TaRuAgAl (I-4m2)

This crystal was derived from TiRuAgAl (I-4m2; itself made from TiAl3 by substitution) by replacing Ti by Ta.

PBEsol: plane-wave DFT (our DFT code), gave the structure
PET-OMat-S: machine-learned potential, relaxed for itself
PBE: plane-wave DFT (VASP), relaxed for itself

Computing times, on virtual CPUs of a shared Intel Xeon (Granite Rapids) server
Method | k-points | One run
PBEsol (our DFT code) | 11×11×11 | 70 s on 1 CPU
PBE (VASP) | 11×11×11 | not given
PET-OMat-S | n/a | under 1 s on 1 CPU
One run is the wall time to compute the 4-atom cell from scratch, at fixed geometry with those k-points, plus any analysis of its bands, orbitals and charges, which differs between methods.

A machine-learned potential finds that this structure, once disturbed, distorts and gains at least 93 meV per atom. The density of states is a broadened average over interpolated bands, and can be 20% or more from the value at the Fermi level itself. The Fermi velocity is from interpolated bands, which at times puts it 10 to 20% too low.

The crystal is tetragonal (I-4m2). Its primitive cell in extended XYZ format, in Å:
4
Lattice="0 -3.8004 0 -3.8004 0 0 1.9002 -1.9002 -4.284" pbc="T T T"
Al -1.9 -3.8 -2.142
Ta 0 0 0
Ru -1.9 -1.9 0
Ag 0 -1.9 -2.142

Property | PBEsol | PET-OMat-S | PBE
Formation energy (eV/atom) | 0.009 | −0.008 | 0.023
Volume per atom (Å³) | 15.47 | 15.99 | 16.02
Density of states at E_F (states/eV per atom) | 0.93 | n/a | 0.97
Highest phonon at Γ (cm⁻¹) | 281 | 269 | n/a
Mean Fermi velocity (10⁵ m/s) | 3.2 | n/a | 3.2

It has no band gap in PBEsol, and the states at the Fermi level are mainly Ta d and Ru d.

At 0 K, PBEsol finds it unstable against strain.